Computed properties of Sr2TiO3F2 (P4/nmm)

The starting structure is a calculated one from the Materials Cloud three-dimensional crystals database, as copied in the data set Massive Atomic Diversity.

How was it computed?
Structure relaxed by HSE06 in our DFT code. Relaxed separately: r2SCAN (our DFT code).

Computing times, on virtual CPUs of a shared AMD EPYC server
Method | k-points | One run
HSE06 (our DFT code) | 7×7×2 | 81 s on 4 CPUs
HSE06 (VASP) | 4×4×1 | not given
r2SCAN (our DFT code) | 7×7×2 | 62 s on 1 CPU
r2SCAN+D3(BJ) (our DFT code) | 7×7×2 | 31 s on 1 CPU
HSE12s (our DFT code) | 4×4×1 | 78 s on 1 CPU
One run is the wall time to compute the 16-atom cell from scratch, at fixed geometry with those k-points, plus any analysis of its bands, orbitals and charges, which differs between methods. Semilocal runs correct the energies, forces and stresses of HSE06 (VASP) and HSE12s (our DFT code) for a coarse k-mesh, and a single run's time leaves them out.

What does the calculation predict?
Band gap (eV): HSE06 gives 3.97, r2SCAN gives 2.72
Formation energy (eV/atom): HSE06 gives −3.510, r2SCAN gives −3.678
Volume per atom (Å³): HSE06 gives 14.04, r2SCAN gives 14.00

In HSE06 the gap is indirect; the valence edge is mainly O p; the conduction edge is mainly Ti d.

What has been measured?
The measured lattice constant a is 3.8048 Å at 295 K (Perween et al., 2026), while HSE06 gives 3.773 Å. The measured lattice constant c is 15.566 Å at 295 K (Perween et al., 2026), while HSE06 gives 15.783 Å. The measured volume per atom is 14.03 Å³ (quoted by Perween et al., 2026), while HSE06 gives 14.04 Å³. The measured band gap is 3.36 eV at 295 K (Perween et al., 2026; one of 2 reports), while HSE06 gives 3.97 eV.

What is known of its stability?
At 0 K, PBEsol in our DFT code finds no imaginary vibration at the zone centre.

Where are the atoms?
The crystal is tetragonal (P4/nmm). Its primitive cell in extended XYZ format, in Å:
16
Lattice="3.773 0 0 0 3.773 0 0 0 15.7826" pbc="T T T"
O 1.887 0 13.359
O 0 1.887 2.424
O 0 0 4.659
O 1.887 1.887 11.124
O 1.887 1.887 4.659
O 0 0 11.124
F 0 0 0
F 1.887 1.887 0
F 1.887 0 8.775
F 0 1.887 7.008
Ti 1.887 0 11.623
Ti 0 1.887 4.159
Sr 1.887 0 1.522
Sr 0 1.887 14.261
Sr 1.887 0 6.255
Sr 0 1.887 9.528